Relaxed structures: MnPt3

Films of MnPt3 with (0001) faces were cut to different thicknesses. Each has the bulk's composition, and bare surfaces. The in-plane lattice was held at the bulk's, and all atoms relaxed.

The (0001) surface of MnPt3 (P63/mmc), 4.5 Å film, spin-polarized, relaxed in PBEsol:
8
Lattice="5.4648 0 0 -2.7324 4.7326 0 0 0 15.2557" pbc="T T F"
Pt 0 1.607 6.526
Mn 2.732 1.578 6.491
Pt -1.34 3.929 6.526
Pt 1.34 3.929 6.526
Pt 1.392 0.804 8.73
Pt 4.073 0.804 8.73
Pt 2.732 3.125 8.73
Mn 0 3.155 8.764

The (0001) surface of MnPt3 (P63/mmc), 6.8 Å film, spin-polarized, relaxed in PBEsol:
12
Lattice="5.4648 0 0 -2.7324 4.7326 0 0 0 17.5115" pbc="T T F"
Pt 0 1.604 6.512
Mn 2.732 1.578 6.52
Pt -1.344 3.931 6.512
Pt 1.344 3.931 6.512
Pt 1.363 0.787 8.756
Pt 4.101 0.787 8.756
Mn 0 3.155 8.756
Pt 2.732 3.158 8.756
Pt 0 1.604 11
Mn 2.732 1.578 10.991
Pt -1.344 3.931 11
Pt 1.344 3.931 11

The (0001) surface of MnPt3 (P63/mmc), 6.8 Å film, spin-polarized, relaxed in r2SCAN:
12
Lattice="5.5201 0 0 -2.7601 4.7806 0 0 0 17.5115" pbc="T T F"
Pt 0 1.62 6.482
Mn 2.76 1.594 6.474
Pt -1.357 3.971 6.482
Pt 1.357 3.971 6.482
Pt 1.371 0.792 8.756
Pt 4.149 0.792 8.756
Mn 0 3.187 8.756
Pt 2.76 3.197 8.756
Pt 0 1.62 11.029
Mn 2.76 1.594 11.037
Pt -1.357 3.971 11.029
Pt 1.357 3.971 11.029

The (0001) surface of MnPt3 (P63/mmc), 9.0 Å film, spin-polarized, relaxed in PBEsol:
16
Lattice="5.4648 0 0 -2.7324 4.7326 0 0 0 19.7672" pbc="T T F"
Pt 0 1.608 6.513
Mn 2.732 1.578 6.507
Pt -1.34 3.929 6.513
Pt 1.34 3.929 6.513
Pt 1.365 0.788 8.758
Pt 4.099 0.788 8.758
Mn 0 3.155 8.758
Pt 2.732 3.156 8.758
Pt 0 1.577 11.009
Mn 2.732 1.578 11.009
Pt -1.367 3.944 11.009
Pt 1.367 3.944 11.009
Pt 1.392 0.804 13.254
Pt 4.072 0.804 13.254
Pt 2.732 3.125 13.254
Mn 0 3.155 13.261

The (0001) surface of MnPt3 (P63/mmc), 9.0 Å film, spin-polarized, relaxed in r2SCAN:
16
Lattice="5.5201 0 0 -2.7601 4.7806 0 0 0 19.7672" pbc="T T F"
Pt 0 1.621 6.472
Mn 2.76 1.594 6.458
Pt -1.356 3.97 6.472
Pt 1.356 3.97 6.472
Pt 1.373 0.793 8.741
Pt 4.147 0.793 8.741
Mn 0 3.187 8.745
Pt 2.76 3.195 8.741
Pt 0 1.585 11.026
Mn 2.76 1.594 11.022
Pt -1.387 3.988 11.026
Pt 1.387 3.988 11.026
Pt 1.404 0.811 13.295
Pt 4.116 0.811 13.295
Mn 0 3.187 13.31
Pt 2.76 3.16 13.295
